Mg2ZnCuO4 (Pm)

Mg2ZnCuO4 was built from MgZnO2 (Pmn21; itself made from ZnO by substitution) by replacing 50% of the Zn by Cu in an ordered pattern.

Method
The DFT code relaxed the cell in PBEsol, with the DFT code's soft PAW datasets, plane waves to 420 eV, Gaussian smearing of 0.1 eV. A copy was also relaxed with the machine-learned potential MACE-MPA-0 and r2SCAN.

Computing times, on virtual CPUs of a shared Intel Xeon (Granite Rapids) server
Method | k-points | One run
PBEsol | 11×6×6 | 1.9 min on 4 CPUs
r2SCAN | 11×6×6 | 75 s on 6 CPUs
HSEsol | 6×4×4 | 4.1 min on 4 CPUs
MACE-MPA-0 | n/a | under 1 s on 1 CPU
One run is the wall time to compute the 8-atom cell from scratch, at fixed geometry with those k-points, plus any analysis of its bands, orbitals and charges, which differs between methods.

The density of states is a broadened average over interpolated bands, and can be 20% or more from the value at the Fermi level itself. The spins were started parallel, and another order may lie lower.

Structure
data_Mg2ZnCuO4
_symmetry_space_group_name_H-M 'Pm'
_symmetry_Int_Tables_number 6
_cell_length_a 5.324
_cell_length_b 3.252
_cell_length_c 5.629
_cell_angle_alpha 90
_cell_angle_beta 90.27
_cell_angle_gamma 90
loop_
_atom_site_label
_atom_site_fract_x
_atom_site_fract_y
_atom_site_fract_z
O1 0.5527 0.5 0.1687
O2 0.9447 0.5 0.8248
O3 0.4459 0 0.6693
O4 0.0501 0 0.3278
Mg1 0.5708 0.5 0.8194
Mg2 0.4318 0 0.3181
Cu1 0.9324 0.5 0.1868
Zn1 0.0716 0 0.6852

Properties
Property | PBEsol | MACE-MPA-0 | r2SCAN
Formation energy (eV/atom) | −1.736 | −1.872 | −1.910
Spin moment per atom (μB) | 0.12 | n/a | 0.12
Volume per atom (Å³) | 12.18 | 12.72 | 12.21
Bulk modulus (GPa) | n/a | 105 | n/a
Density of states within 0.4 eV of E_F (states/eV per atom) | 0.36 | n/a | 0.27

It has no band gap in PBEsol, and the states at the Fermi level are mainly Cu d and O p.

Stability
At 0 K, MACE-MPA-0 finds no imaginary vibration in a supercell of 16 atoms.